Relaxed structures: CaCdGe

In CaCdGe, a fraction x of the Ge atoms was replaced by Si. Every composition used one cell of 12 atoms with 4 of these sites, and the atoms and the lattice relaxed.

CaCdGe (P4/nmm), relaxed in r2SCAN+D3(BJ)-ATM (our DFT code):
{"group": "P4/nmm", "origin": 2, "cell": {"a": 4.376, "c": 7.309}, "sites": [["Ca", "2c", 0.25, 0.25, 0.6644], ["Cd", "2a", 0.25, 0.75, 0], ["Ge", "2c", 0.25, 0.25, 0.2477]]}

CaCdGe (P4/nmm), relaxed in HISS+SOC (our DFT code):
{"group": "P4/nmm", "origin": 2, "cell": {"a": 4.415, "c": 7.355}, "sites": [["Ca", "2c", 0.25, 0.25, 0.6639], ["Cd", "2a", 0.25, 0.75, 0], ["Ge", "2c", 0.25, 0.25, 0.2438]]}

CaCdGe (P4/nmm), relaxed in LDA (CP2K):
{"group": "P4/nmm", "origin": 2, "cell": {"a": 4.314, "c": 7.221}, "sites": [["Ca", "2c", 0.25, 0.25, 0.6663], ["Cd", "2a", 0.25, 0.75, 0], ["Ge", "2c", 0.25, 0.25, 0.2492]]}

Ca4Cd4SiGe3 (I4mm), relaxed in PBEsol (our DFT code):
{"group": "I4mm", "cell": {"a": 6.142, "c": 14.56}, "sites": [["Ca", "2a", 0, 0, 0.4167], ["Ca", "2a", 0, 0, 0.9184], ["Ca", "4b", 0, 0.5, 0.0826], ["Cd", "8c", 0.2497, 0.2497, 0.2493], ["Ge", "2a", 0, 0, 0.6251], ["Ge", "4b", 0, 0.5, 0.3739], ["Si", "2a", 0, 0, 0.1299]]}

Ca4Cd4SiGe3 (I4mm), relaxed in r2SCAN+D3(BJ)-ATM (our DFT code):
{"group": "I4mm", "cell": {"a": 6.179, "c": 14.588}, "sites": [["Ca", "2a", 0, 0, 0.4174], ["Ca", "2a", 0, 0, 0.9187], ["Ca", "4b", 0, 0.5, 0.082], ["Cd", "8c", 0.2496, 0.2496, 0.2493], ["Ge", "2a", 0, 0, 0.6252], ["Ge", "4b", 0, 0.5, 0.3737], ["Si", "2a", 0, 0, 0.13]]}

Ca4Cd4SiGe3 (I4mm), relaxed in HSE06 (our DFT code):
{"group": "I4mm", "cell": {"a": 6.239, "c": 14.727}, "sites": [["Ca", "2a", 0, 0, 0.4178], ["Ca", "2a", 0, 0, 0.9192], ["Ca", "4b", 0, 0.5, 0.0817], ["Cd", "8c", 0.2496, 0.2496, 0.2494], ["Ge", "2a", 0, 0, 0.6261], ["Ge", "4b", 0, 0.5, 0.3727], ["Si", "2a", 0, 0, 0.1307]]}

Ca2Cd2SiGe (Imma), relaxed in PBEsol (our DFT code):
{"group": "Imma", "cell": {"a": 6.128, "b": 6.129, "c": 14.528}, "sites": [["Ca", "4e", 0, 0.25, 0.0814], ["Ca", "4e", 0, 0.25, 0.583], ["Cd", "8g", 0.25, 0.0007, 0.75], ["Ge", "4e", 0, 0.25, 0.3748], ["Si", "4e", 0, 0.25, 0.8701]]}

Ca2Cd2SiGe (Imma), relaxed in r2SCAN+D3(BJ)-ATM (our DFT code):
{"group": "Imma", "cell": {"a": 6.168, "b": 6.168, "c": 14.557}, "sites": [["Ca", "4e", 0, 0.25, 0.4189], ["Ca", "4e", 0, 0.25, 0.9176], ["Cd", "8g", 0.25, 0.0007, 0.75], ["Ge", "4e", 0, 0.25, 0.1253], ["Si", "4e", 0, 0.25, 0.6301]]}

Ca2Cd2SiGe (Imma), relaxed in HSE06 (our DFT code):
{"group": "Imma", "cell": {"a": 6.225, "b": 6.226, "c": 14.692}, "sites": [["Ca", "4e", 0, 0.25, 0.0807], ["Ca", "4e", 0, 0.25, 0.5821], ["Cd", "8g", 0.25, 0.0008, 0.75], ["Ge", "4e", 0, 0.25, 0.3737], ["Si", "4e", 0, 0.25, 0.8693]]}

Ca2Cd2SiGe (Imma), relaxed in HISS+SOC (our DFT code):
{"group": "Imma", "cell": {"a": 6.218, "b": 6.219, "c": 14.643}, "sites": [["Ca", "4e", 0, 0.25, 0.0822], ["Ca", "4e", 0, 0.25, 0.5809], ["Cd", "8g", 0.25, 0.0008, 0.25], ["Ge", "4e", 0, 0.25, 0.8728], ["Si", "4e", 0, 0.25, 0.3685]]}

Ca2Cd2SiGe (Imma), relaxed in LDA (CP2K):
{"group": "Imma", "cell": {"a": 6.079, "b": 6.08, "c": 14.384}, "sites": [["Ca", "4e", 0, 0.25, 0.0834], ["Ca", "4e", 0, 0.25, 0.582], ["Cd", "8g", 0.25, 0.0003, 0.25], ["Ge", "4e", 0, 0.25, 0.8753], ["Si", "4e", 0, 0.25, 0.3714]]}

Ca4Cd4Si3Ge (I4mm), relaxed in PBEsol (our DFT code):
{"group": "I4mm", "cell": {"a": 6.115, "c": 14.494}, "sites": [["Ca", "2a", 0, 0, 0.0828], ["Ca", "2a", 0, 0, 0.5812], ["Ca", "4b", 0, 0.5, 0.4182], ["Cd", "8c", 0.2497, 0.2497, 0.2492], ["Ge", "2a", 0, 0, 0.8747], ["Si", "2a", 0, 0, 0.37], ["Si", "4b", 0, 0.5, 0.129]]}

Ca4Cd4Si3Ge (I4mm), relaxed in r2SCAN+D3(BJ)-ATM (our DFT code):
{"group": "I4mm", "cell": {"a": 6.159, "c": 14.522}, "sites": [["Ca", "2a", 0, 0, 0.0823], ["Ca", "2a", 0, 0, 0.581], ["Ca", "4b", 0, 0.5, 0.4184], ["Cd", "8c", 0.2496, 0.2496, 0.2493], ["Ge", "2a", 0, 0, 0.8745], ["Si", "2a", 0, 0, 0.3698], ["Si", "4b", 0, 0.5, 0.1292]]}

Ca4Cd4Si3Ge (I4mm), relaxed in HSE06 (our DFT code):
{"group": "I4mm", "cell": {"a": 6.212, "c": 14.655}, "sites": [["Ca", "2a", 0, 0, 0.0819], ["Ca", "2a", 0, 0, 0.5805], ["Ca", "4b", 0, 0.5, 0.419], ["Cd", "8c", 0.2496, 0.2496, 0.2493], ["Ge", "2a", 0, 0, 0.8737], ["Si", "2a", 0, 0, 0.3691], ["Si", "4b", 0, 0.5, 0.1297]]}

CaCdSi (P4/nmm), relaxed in r2SCAN+D3(BJ)-ATM (our DFT code):
{"group": "P4/nmm", "origin": 2, "cell": {"a": 4.348, "c": 7.245}, "sites": [["Ca", "2c", 0.25, 0.25, 0.6628], ["Cd", "2a", 0.25, 0.75, 0], ["Si", "2c", 0.25, 0.25, 0.2415]]}

CaCdSi (P4/nmm), relaxed in HSE06 (our DFT code):
{"group": "P4/nmm", "origin": 2, "cell": {"a": 4.383, "c": 7.309}, "sites": [["Ca", "2c", 0.25, 0.25, 0.6618], ["Cd", "2a", 0.25, 0.75, 0], ["Si", "2c", 0.25, 0.25, 0.2404]]}

CaCdSi (P4/nmm), relaxed in HISS+SOC (our DFT code):
{"group": "P4/nmm", "origin": 2, "cell": {"a": 4.381, "c": 7.288}, "sites": [["Ca", "2c", 0.25, 0.25, 0.6623], ["Cd", "2a", 0.25, 0.75, 0], ["Si", "2c", 0.25, 0.25, 0.2388]]}

CaCdSi (P4/nmm), relaxed in LDA (CP2K):
{"group": "P4/nmm", "origin": 2, "cell": {"a": 4.284, "c": 7.164}, "sites": [["Ca", "2c", 0.25, 0.25, 0.6643], ["Cd", "2a", 0.25, 0.75, 0], ["Si", "2c", 0.25, 0.25, 0.2441]]}
